Relaxed structures: InCrGaF6

In InCrGaF6, every Cr atom was replaced by Fe, Co or Ni. Each began in the structure of InCrGaF6, and the atoms and the lattice relaxed within its symmetry.

InCrGaF6 (C2), spin-polarized, relaxed in r2SCAN+rVV10:
{"group": "C2", "cell": {"a": 5.617, "b": 8.956, "c": 5.777, "beta": 91.84}, "sites": [["Cr", "2b", 0, 0.6636, 0.5], ["F", "4c", 0.1229, 0.4898, 0.6816], ["F", "4c", 0.1405, 0.1885, 0.7063], ["F", "4c", 0.206, 0.816, 0.66], ["Ga", "2b", 0, 0.3241, 0.5], ["In", "2a", 0, 0.9964, 0]]}

InCrGaF6 (C2), spin-polarized, relaxed in HISS:
{"group": "C2", "cell": {"a": 5.622, "b": 9.113, "c": 5.995, "beta": 90.96}, "sites": [["Cr", "2b", 0, 0.6612, 0.5], ["F", "4c", 0.1176, 0.4869, 0.6745], ["F", "4c", 0.1393, 0.1913, 0.6967], ["F", "4c", 0.2057, 0.8125, 0.6548], ["Ga", "2b", 0, 0.3247, 0.5], ["In", "2a", 0, 0.0055, 0]]}

InFeGaF6 (C2), spin-polarized, relaxed in PBEsol (doubtful: two programs disagree under PBEsol):
{"group": "C2", "cell": {"a": 5.379, "b": 9.289, "c": 5.793, "beta": 90.08}, "sites": [["F", "4c", 0.1212, 0.4863, 0.6826], ["F", "4c", 0.1711, 0.1918, 0.6857], ["F", "4c", 0.2037, 0.8128, 0.6816], ["Fe", "2b", 0, 0.6637, 0.5], ["Ga", "2b", 0, 0.3293, 0.5], ["In", "2a", 0, 0.998, 0]]}

InFeGaF6 (C2), spin-polarized, relaxed in r2SCAN (doubtful: two programs disagree under PBEsol):
{"group": "C2", "cell": {"a": 5.36, "b": 9.28, "c": 5.873, "beta": 90.01}, "sites": [["F", "4c", 0.1219, 0.515, 0.3205], ["F", "4c", 0.1669, 0.8083, 0.3166], ["F", "4c", 0.2032, 0.1855, 0.3229], ["Fe", "2b", 0, 0.337, 0.5], ["Ga", "2b", 0, 0.6709, 0.5], ["In", "2a", 0, 0.0019, 0]]}

InFeGaF6 (C2), spin-polarized, relaxed in r2SCAN+rVV10:
{"group": "C2", "cell": {"a": 5.337, "b": 9.252, "c": 5.778, "beta": 90.01}, "sites": [["F", "4c", 0.1224, 0.5148, 0.3177], ["F", "4c", 0.1667, 0.8084, 0.3133], ["F", "4c", 0.2022, 0.1852, 0.3203], ["Fe", "2b", 0, 0.3371, 0.5], ["Ga", "2b", 0, 0.6709, 0.5], ["In", "2a", 0, 0.0023, 0]]}

InFeGaF6 (C2), spin-polarized, relaxed in HISS:
{"group": "C2", "cell": {"a": 5.382, "b": 9.329, "c": 5.989, "beta": 90.03}, "sites": [["F", "4c", 0.1194, 0.516, 0.3248], ["F", "4c", 0.1672, 0.8065, 0.3214], ["F", "4c", 0.206, 0.1862, 0.3268], ["Fe", "2b", 0, 0.337, 0.5], ["Ga", "2b", 0, 0.6707, 0.5], ["In", "2a", 0, 0.0021, 0]]}

InCoGaF6 (C2), spin-polarized, relaxed in HSE06 (doubtful: two programs disagree under PBEsol):
{"group": "C2", "cell": {"a": 5.336, "b": 9.205, "c": 6.064, "beta": 90.1}, "sites": [["Co", "2b", 0, 0.6642, 0.5], ["F", "4c", 0.1162, 0.4868, 0.6783], ["F", "4c", 0.1724, 0.1904, 0.6757], ["F", "4c", 0.2048, 0.8129, 0.6749], ["Ga", "2b", 0, 0.3305, 0.5], ["In", "2a", 0, 0.9979, 0]]}

InCoGaF6 (C2), spin-polarized, relaxed in PBEsol (doubtful: two programs disagree under PBEsol):
{"group": "C2", "cell": {"a": 5.304, "b": 9.113, "c": 5.869, "beta": 90.32}, "sites": [["Co", "2b", 0, 0.6651, 0.5], ["F", "4c", 0.1177, 0.4887, 0.6857], ["F", "4c", 0.1744, 0.1883, 0.6823], ["F", "4c", 0.2027, 0.8125, 0.6823], ["Ga", "2b", 0, 0.3305, 0.5], ["In", "2a", 0, 0.9983, 0]]}

InCoGaF6 (C2), spin-polarized, relaxed in r2SCAN (doubtful: two programs disagree under PBEsol):
{"group": "C2", "cell": {"a": 5.281, "b": 9.127, "c": 5.952, "beta": 90.14}, "sites": [["Co", "2b", 0, 0.664, 0.5], ["F", "4c", 0.1182, 0.4872, 0.6825], ["F", "4c", 0.1714, 0.1884, 0.6789], ["F", "4c", 0.202, 0.8147, 0.6778], ["Ga", "2b", 0, 0.3306, 0.5], ["In", "2a", 0, 0.9976, 0]]}

InCoGaF6 (C2), spin-polarized, relaxed in r2SCAN+rVV10:
{"group": "C2", "cell": {"a": 5.257, "b": 9.088, "c": 5.873, "beta": 90.18}, "sites": [["Co", "2b", 0, 0.664, 0.5], ["F", "4c", 0.1192, 0.4874, 0.6851], ["F", "4c", 0.1713, 0.1878, 0.6811], ["F", "4c", 0.2013, 0.8153, 0.6801], ["Ga", "2b", 0, 0.3306, 0.5], ["In", "2a", 0, 0.9973, 0]]}

InCoGaF6 (C2), spin-polarized, relaxed in HISS:
{"group": "C2", "cell": {"a": 5.317, "b": 9.166, "c": 6.054, "beta": 90.11}, "sites": [["Co", "2b", 0, 0.6642, 0.5], ["F", "4c", 0.117, 0.4864, 0.6773], ["F", "4c", 0.1717, 0.1903, 0.6747], ["F", "4c", 0.2053, 0.8134, 0.6739], ["Ga", "2b", 0, 0.3305, 0.5], ["In", "2a", 0, 0.9979, 0]]}

InNiGaF6 (P312), spin-polarized, relaxed in PBEsol (doubtful: two programs disagree under PBEsol):
{"group": "P312", "cell": {"a": 5.213, "c": 5.922}, "sites": [["F", "6l", 0.3203, 0.0333, 0.6801], ["Ga", "1b", 0, 0, 0.5], ["In", "1c", "1/3", "2/3", 0], ["Ni", "1f", "2/3", "1/3", 0.5]]}

InNiGaF6 (P312), spin-polarized, relaxed in r2SCAN (doubtful: two programs disagree under PBEsol):
{"group": "P312", "cell": {"a": 5.201, "c": 6.018}, "sites": [["F", "6l", 0.3182, 0.0315, 0.6766], ["Ga", "1b", 0, 0, 0.5], ["In", "1c", "1/3", "2/3", 0], ["Ni", "1f", "2/3", "1/3", 0.5]]}

InNiGaF6 (P312), spin-polarized, relaxed in r2SCAN+rVV10:
{"group": "P312", "cell": {"a": 5.176, "c": 5.948}, "sites": [["F", "6l", 0.3185, 0.0304, 0.6786], ["Ga", "1b", 0, 0, 0.5], ["In", "1c", "1/3", "2/3", 0], ["Ni", "1f", "2/3", "1/3", 0.5]]}

InNiGaF6 (P312), spin-polarized, relaxed in HISS:
{"group": "P312", "cell": {"a": 5.233, "c": 6.103}, "sites": [["F", "6l", 0.3167, 0.0341, 0.6726], ["Ga", "1b", 0, 0, 0.5], ["In", "1c", "1/3", "2/3", 0], ["Ni", "1f", "2/3", "1/3", 0.5]]}
